Relaxed structures: MgNi2In

In MgNi2In, a fraction x of the Ni atoms was replaced by Li. Every composition used one cell of 8 atoms with 4 of these sites, and the atoms and the lattice relaxed.

MgNi2In (I4/mmm), relaxed in PBE (Quantum ESPRESSO):
{"group": "I4/mmm", "cell": {"a": 4.358, "c": 6.222}, "sites": [["In", "2a", 0, 0, 0], ["Mg", "2b", 0, 0, 0.5], ["Ni", "4d", 0, 0.5, 0.25]]}

MgLiNiIn (I-4m2), relaxed in PBE (Quantum ESPRESSO):
{"group": "I-4m2", "cell": {"a": 4.49, "c": 6.336}, "sites": [["In", "2a", 0, 0, 0], ["Li", "2d", 0, 0.5, 0.75], ["Mg", "2b", 0, 0, 0.5], ["Ni", "2c", 0, 0.5, 0.25]]}

MgLi2In (I4/mmm), relaxed in PBE (Quantum ESPRESSO):
{"group": "I4/mmm", "cell": {"a": 4.75, "c": 6.712}, "sites": [["In", "2a", 0, 0, 0], ["Li", "4d", 0, 0.5, 0.25], ["Mg", "2b", 0, 0, 0.5]]}
